Relaxed structures: Sr2Ti2Bi2OF2

Films of Sr2Ti2Bi2OF2 with (100) faces were cut to different thicknesses. Each has the bulk's composition, and bare surfaces. The in-plane lattice was held at the bulk's, and all atoms relaxed.

Sr2Ti2Bi2OF2 (I4/mmm), relaxed in r2SCAN (our DFT code):
{"group": "I4/mmm", "cell": {"a": 4.107, "c": 21.661}, "sites": [["Bi", "4e", 0, 0, 0.4024], ["F", "4d", 0, 0.5, 0.25], ["O", "2a", 0, 0, 0], ["Sr", "4e", 0, 0, 0.1856], ["Ti", "4c", 0, 0.5, 0]]}

Sr2Ti2Bi2OF2 (I4/mmm), relaxed in PBEsol (our DFT code):
{"group": "I4/mmm", "cell": {"a": 4.061, "c": 21.619}, "sites": [["Bi", "4e", 0, 0, 0.4023], ["F", "4d", 0, 0.5, 0.25], ["O", "2a", 0, 0, 0], ["Sr", "4e", 0, 0, 0.1856], ["Ti", "4c", 0, 0.5, 0]]}

Sr2Ti2Bi2OF2 (I4/mmm), relaxed in r2SCAN+SOC (our DFT code):
{"group": "I4/mmm", "cell": {"a": 4.104, "c": 21.633}, "sites": [["Bi", "4e", 0, 0, 0.4022], ["F", "4d", 0, 0.5, 0.25], ["O", "2a", 0, 0, 0], ["Sr", "4e", 0, 0, 0.1854], ["Ti", "4c", 0, 0.5, 0]]}

Sr2Ti2Bi2OF2 (I4/mmm), relaxed in LDA (SIESTA):
{"group": "I4/mmm", "cell": {"a": 4.039, "c": 21.287}, "sites": [["Bi", "4e", 0, 0, 0.4011], ["F", "4d", 0, 0.5, 0.25], ["O", "2a", 0, 0, 0], ["Sr", "4e", 0, 0, 0.1857], ["Ti", "4c", 0, 0.5, 0]]}

The (100) surface of Sr2Ti2Bi2OF2 (I4/mmm), 4.1 Å film, relaxed in r2SCAN (our DFT code):
18
Lattice="21.663 0 0 0 4.1068 0 0 0 15.0305" pbc="T T F"
Bi 2.094 2.053 5.152
Bi 19.569 2.053 5.152
Ti 0 0 5.491
F 6.176 0 6.829
F 15.487 0 6.829
Ti 0 2.053 7.038
Sr 3.797 0 7.209
Sr 17.866 0 7.209
O 0 0 7.378
O 10.832 2.053 7.652
Sr 7.035 2.053 7.821
Sr 14.628 2.053 7.821
Ti 10.832 0 7.992
F 4.655 2.053 8.202
F 17.008 2.053 8.202
Ti 10.832 2.053 9.54
Bi 8.737 0 9.879
Bi 12.926 0 9.879

The (100) surface of Sr2Ti2Bi2OF2 (I4/mmm), 4.1 Å film, relaxed in PBEsol (our DFT code):
18
Lattice="21.6193 0 0 0 4.061 0 0 0 15.0305" pbc="T T F"
Bi 2.082 2.03 5.177
Bi 19.537 2.03 5.177
Ti 0 0 5.502
F 6.162 0 6.825
F 15.457 0 6.825
Ti 0 2.03 7.078
Sr 3.794 0 7.214
Sr 17.825 0 7.214
O 0 0 7.406
O 10.81 2.03 7.625
Sr 7.015 2.03 7.817
Sr 14.604 2.03 7.817
Ti 10.81 0 7.953
F 4.647 2.03 8.205
F 16.972 2.03 8.205
Ti 10.81 2.03 9.528
Bi 8.727 0 9.853
Bi 12.892 0 9.853

The (100) surface of Sr2Ti2Bi2OF2 (I4/mmm), 4.1 Å film, relaxed in r2SCAN+SOC (our DFT code):
18
Lattice="21.6292 0 0 0 4.104 0 0 0 15.0305" pbc="T T F"
Bi 2.09 2.052 5.152
Bi 19.539 2.052 5.152
Ti 0 0 5.496
F 6.169 0 6.836
F 15.46 0 6.836
Ti 0 2.052 7.051
Sr 3.785 0 7.205
Sr 17.844 0 7.205
O 0 0 7.387
O 10.815 2.052 7.644
Sr 7.029 2.052 7.825
Sr 14.6 2.052 7.825
Ti 10.815 0 7.979
F 4.646 2.052 8.195
F 16.984 2.052 8.195
Ti 10.815 2.052 9.534
Bi 8.724 0 9.879
Bi 12.905 0 9.879

The (100) surface of Sr2Ti2Bi2OF2 (I4/mmm), 4.1 Å film, relaxed in LDA (SIESTA):
18
Lattice="21.2734 0 0 0 4.0395 0 0 0 15.0305" pbc="T T F"
Bi 2.08 2.02 5.246
Bi 19.193 2.02 5.246
Ti 0 0 5.554
F 6.038 0 6.797
F 15.235 0 6.797
Ti 0 2.02 7.15
Sr 3.713 0 7.294
Sr 17.56 0 7.294
O 0 0 7.462
O 10.637 2.02 7.568
Sr 6.923 2.02 7.737
Sr 14.35 2.02 7.737
Ti 10.637 0 7.88
F 4.599 2.02 8.234
F 16.675 2.02 8.234
Ti 10.637 2.02 9.476
Bi 8.557 0 9.784
Bi 12.717 0 9.784

The (100) surface of Sr2Ti2Bi2OF2 (I4/mmm), 6.1 Å film, relaxed in r2SCAN (our DFT code):
27
Lattice="21.663 0 0 0 4.1068 0 0 0 17.061" pbc="T T F"
Bi 2.005 2.053 6.277
Bi 19.658 2.053 6.277
F 5.428 0 6.468
F 16.235 0 6.468
Ti 0 0 6.598
Sr 6.489 2.053 6.559
O 10.832 2.053 6.565
Sr 15.174 2.053 6.559
Ti 10.832 0 6.89
O 0 0 8.53
Sr 3.698 0 8.53
Bi 8.519 0 8.53
Bi 13.144 0 8.53
Sr 17.965 0 8.53
Ti 0 2.053 8.53
F 5.212 2.053 8.53
Ti 10.832 2.053 8.53
F 16.451 2.053 8.53
Ti 10.832 0 10.171
Ti 0 0 10.463
Sr 6.489 2.053 10.502
O 10.832 2.053 10.496
Sr 15.174 2.053 10.502
F 5.428 0 10.593
F 16.235 0 10.593
Bi 2.005 2.053 10.784
Bi 19.658 2.053 10.784

The (100) surface of Sr2Ti2Bi2OF2 (I4/mmm), 6.1 Å film, relaxed in PBEsol (our DFT code):
27
Lattice="21.6193 0 0 0 4.061 0 0 0 17.061" pbc="T T F"
Bi 2.016 2.03 6.321
Bi 19.603 2.03 6.321
F 5.459 0 6.447
F 16.16 0 6.447
Ti 0 0 6.609
Sr 6.525 2.03 6.574
O 10.81 2.03 6.551
Sr 15.094 2.03 6.574
Ti 10.81 0 6.848
O 0 0 8.53
Sr 3.716 0 8.53
Bi 8.543 0 8.53
Bi 13.077 0 8.53
Sr 17.904 0 8.53
Ti 0 2.03 8.53
F 5.241 2.03 8.53
Ti 10.81 2.03 8.53
F 16.379 2.03 8.53
Ti 10.81 0 10.213
Ti 0 0 10.452
Sr 6.525 2.03 10.487
O 10.81 2.03 10.51
Sr 15.094 2.03 10.487
F 5.459 0 10.614
F 16.16 0 10.614
Bi 2.016 2.03 10.74
Bi 19.603 2.03 10.74

The (100) surface of Sr2Ti2Bi2OF2 (I4/mmm), 6.1 Å film, relaxed in r2SCAN+SOC (our DFT code):
27
Lattice="21.6292 0 0 0 4.104 0 0 0 17.061" pbc="T T F"
Bi 2.007 2.052 6.281
Bi 19.622 2.052 6.281
F 5.423 0 6.477
F 16.206 0 6.477
Ti 0 0 6.602
Sr 6.5 2.052 6.559
O 10.815 2.052 6.565
Sr 15.129 2.052 6.559
Ti 10.815 0 6.881
O 0 0 8.53
Sr 3.706 0 8.53
Bi 8.508 0 8.53
Bi 13.122 0 8.53
Sr 17.923 0 8.53
Ti 0 2.052 8.53
F 5.207 2.052 8.53
Ti 10.815 2.052 8.53
F 16.422 2.052 8.53
Ti 10.815 0 10.18
Ti 0 0 10.459
Sr 6.5 2.052 10.502
O 10.815 2.052 10.496
Sr 15.129 2.052 10.502
F 5.423 0 10.584
F 16.206 0 10.584
Bi 2.007 2.052 10.78
Bi 19.622 2.052 10.78

The (100) surface of Sr2Ti2Bi2OF2 (I4/mmm), 6.1 Å film, relaxed in LDA (SIESTA):
27
Lattice="21.2734 0 0 0 4.0395 0 0 0 17.061" pbc="T T F"
Bi 2.013 2.02 6.314
Bi 19.261 2.02 6.314
F 5.299 0 6.489
F 15.974 0 6.489
Ti 0 0 6.616
Sr 6.357 2.02 6.6
O 10.637 2.02 6.559
Sr 14.917 2.02 6.6
Ti 10.637 0 6.888
O 0 0 8.53
Sr 3.603 0 8.53
Bi 8.344 0 8.53
Bi 12.93 0 8.53
Sr 17.67 0 8.53
Ti 0 2.02 8.53
F 5.094 2.02 8.53
Ti 10.637 2.02 8.53
F 16.179 2.02 8.53
Ti 10.637 0 10.173
Ti 0 0 10.445
Sr 6.357 2.02 10.461
O 10.637 2.02 10.502
Sr 14.917 2.02 10.461
F 5.299 0 10.572
F 15.974 0 10.572
Bi 2.013 2.02 10.747
Bi 19.261 2.02 10.747

The (100) surface of Sr2Ti2Bi2OF2 (I4/mmm), 8.1 Å film, relaxed in r2SCAN (our DFT code):
36
Lattice="21.663 0 0 0 4.1068 0 0 0 19.0915" pbc="T T F"
O 10.832 2.053 6.215
F 5.375 0 6.412
F 16.288 0 6.412
Ti 10.832 0 6.538
Sr 6.473 2.053 6.531
Sr 15.19 2.053 6.531
Bi 1.959 2.053 6.595
Bi 19.704 2.053 6.595
Ti 0 0 6.968
Bi 8.598 0 8.193
Bi 13.065 0 8.193
Ti 10.832 2.053 8.215
Sr 3.894 0 8.514
Sr 17.769 0 8.514
F 5.345 2.053 8.577
F 16.318 2.053 8.577
O 0 0 8.888
Ti 0 2.053 8.995
Ti 10.832 0 10.096
O 10.832 2.053 10.204
F 5.486 0 10.514
F 16.177 0 10.514
Sr 6.938 2.053 10.577
Sr 14.725 2.053 10.577
Ti 0 0 10.876
Bi 2.233 2.053 10.898
Bi 19.43 2.053 10.898
Ti 10.832 2.053 12.123
Bi 8.873 0 12.497
Bi 12.79 0 12.497
Sr 4.359 0 12.56
Sr 17.304 0 12.56
Ti 0 2.053 12.553
F 5.456 2.053 12.68
F 16.207 2.053 12.68
O 0 0 12.876

The (100) surface of Sr2Ti2Bi2OF2 (I4/mmm), 8.1 Å film, relaxed in PBEsol (our DFT code):
36
Lattice="21.6193 0 0 0 4.061 0 0 0 19.0915" pbc="T T F"
O 10.81 2.03 6.312
F 5.458 0 6.407
F 16.161 0 6.407
Ti 10.81 0 6.619
Bi 1.974 2.03 6.568
Sr 6.569 2.03 6.577
Sr 15.05 2.03 6.577
Bi 19.645 2.03 6.568
Ti 0 0 6.892
Bi 8.607 0 8.311
Bi 13.012 0 8.311
Ti 10.81 2.03 8.319
Sr 3.921 0 8.464
Sr 17.698 0 8.464
F 5.367 2.03 8.566
F 16.253 2.03 8.566
O 0 0 8.799
Ti 0 2.03 8.88
Ti 10.81 0 10.212
O 10.81 2.03 10.292
F 5.443 0 10.525
F 16.176 0 10.525
Sr 6.888 2.03 10.628
Sr 14.731 2.03 10.628
Ti 0 0 10.772
Bi 2.203 2.03 10.78
Bi 19.416 2.03 10.78
Ti 10.81 2.03 12.2
Sr 4.241 0 12.514
Bi 8.836 0 12.523
Bi 12.784 0 12.523
Sr 17.378 0 12.514
Ti 0 2.03 12.472
F 5.352 2.03 12.684
F 16.268 2.03 12.684
O 0 0 12.78

The (100) surface of Sr2Ti2Bi2OF2 (I4/mmm), 8.1 Å film, relaxed in r2SCAN+SOC (our DFT code):
36
Lattice="21.6292 0 0 0 4.104 0 0 0 19.0915" pbc="T T F"
O 10.815 2.052 6.221
F 5.369 0 6.416
F 16.26 0 6.416
Ti 10.815 0 6.537
Sr 6.477 2.052 6.529
Sr 15.152 2.052 6.529
Bi 1.957 2.052 6.592
Bi 19.672 2.052 6.592
Ti 0 0 6.966
Bi 8.582 0 8.2
Bi 13.047 0 8.2
Ti 10.815 2.052 8.216
Sr 3.887 0 8.513
Sr 17.742 0 8.513
F 5.337 2.052 8.574
F 16.292 2.052 8.574
O 0 0 8.887
Ti 0 2.052 8.989
Ti 10.815 0 10.103
O 10.815 2.052 10.204
F 5.478 0 10.518
F 16.151 0 10.518
Sr 6.928 2.052 10.579
Sr 14.701 2.052 10.579
Ti 0 0 10.875
Bi 2.232 2.052 10.892
Bi 19.397 2.052 10.892
Ti 10.815 2.052 12.126
Bi 8.858 0 12.5
Bi 12.772 0 12.5
Sr 4.337 0 12.562
Sr 17.292 0 12.562
Ti 0 2.052 12.555
F 5.446 2.052 12.675
F 16.184 2.052 12.675
O 0 0 12.87

The (100) surface of Sr2Ti2Bi2OF2 (I4/mmm), 8.1 Å film, relaxed in LDA (SIESTA):
36
Lattice="21.2734 0 0 0 4.0395 0 0 0 19.0915" pbc="T T F"
O 10.637 2.02 6.306
F 5.305 0 6.453
F 15.968 0 6.453
Ti 10.637 0 6.609
Bi 1.97 2.02 6.58
Sr 6.411 2.02 6.601
Sr 14.862 2.02 6.601
Bi 19.303 2.02 6.58
Ti 0 0 6.918
Bi 8.439 0 8.288
Bi 12.834 0 8.288
Ti 10.637 2.02 8.307
Sr 3.835 0 8.495
Sr 17.439 0 8.495
F 5.264 2.02 8.6
F 16.01 2.02 8.6
O 0 0 8.82
Ti 0 2.02 8.896
Ti 10.637 0 10.195
O 10.637 2.02 10.271
F 5.373 0 10.491
F 15.9 0 10.491
Sr 6.802 2.02 10.597
Sr 14.471 2.02 10.597
Ti 0 0 10.784
Bi 2.197 2.02 10.803
Bi 19.076 2.02 10.803
Ti 10.637 2.02 12.174
Sr 4.225 0 12.49
Bi 8.666 0 12.511
Bi 12.607 0 12.511
Sr 17.048 0 12.49
Ti 0 2.02 12.482
F 5.331 2.02 12.639
F 15.942 2.02 12.639
O 0 0 12.786
